Tetragonal InRhCo2C from first principles

This crystal was built from MgRhCo2C (P4/mmm) by replacing Mg by In.

Method
VASP relaxed the cell in PBEsol, with PBE PAW potentials (C, Co, Rh_pv, In_d), a 520 eV cutoff, Gaussian smearing of 0.1 eV. A copy was also relaxed with the machine-learned potential SevenNet-0.

Computing times, on virtual CPUs of a shared Intel Xeon server
Method | k-points | One run
PBEsol (VASP) | 10×10×10 | not given
mBEEF (VASP) | 10×10×10 | not given
rSCAN (VASP) | 10×10×10 | not given
SevenNet-0 | n/a | under 1 s on 1 CPU
PBEsol+DMFT (w2dynamics) | 16×16×14 | 13 min on 8 CPUs
One run is the wall time to compute the 5-atom cell from scratch, at fixed geometry with those k-points, plus any analysis of its bands, orbitals and charges, which differs between methods. DMFT's k-points and times are for primitive cells, which can have fewer atoms, and one run covers its bands and all the iterations of its loop.

The properties listed below are for a state with no moment on Co. The formation energy's elemental references include diamond-cubic C. The density of states is a broadened average over interpolated bands, and can be 20% or more from the value at the Fermi level itself. A review of the runs doubts the density of states, formation energy and volume per atom from mBEEF (VASP) and rSCAN (VASP), as a missing or small moment may come from starting with too little spin, or none.

Structure
The crystal is tetragonal (P4/mmm). Its primitive cell in extended XYZ format, in Å:
5
Lattice="-3.8069 0 0 0 -3.8069 0 0 0 4.0449" pbc="T T T"
C -1.903 -1.903 2.022
In 0 0 0
Co 0 -1.903 2.022
Co -1.903 0 2.022
Rh -1.903 -1.903 0

Properties
Formation energy (eV/atom): PBEsol gives −0.090, SevenNet-0 gives −0.104
Volume per atom (Å³): PBEsol gives 11.72, SevenNet-0 gives 12.20
Bulk modulus (GPa): SevenNet-0 gives 218
Density of states at E_F (states/eV per atom): PBEsol gives 0.51

It has no band gap in PBEsol, and the states at the Fermi level are mainly Co d. Dynamical mean-field theory (PBEsol+DMFT in w2dynamics; U = 7.3 eV and J = 0.88 eV on Co d; U = 4.5 eV and J = 0.67 eV on Rh d) describes the paramagnet at 600 K. Such results depend on U and J. The paramagnet is a Fermi liquid. It has a mass enhancement of 1.7 and no large unscreened d moment.

Stability
At 0 K, SevenNet-0 finds it unstable, with imaginary vibration at the zone centre (down to 77i cm⁻¹).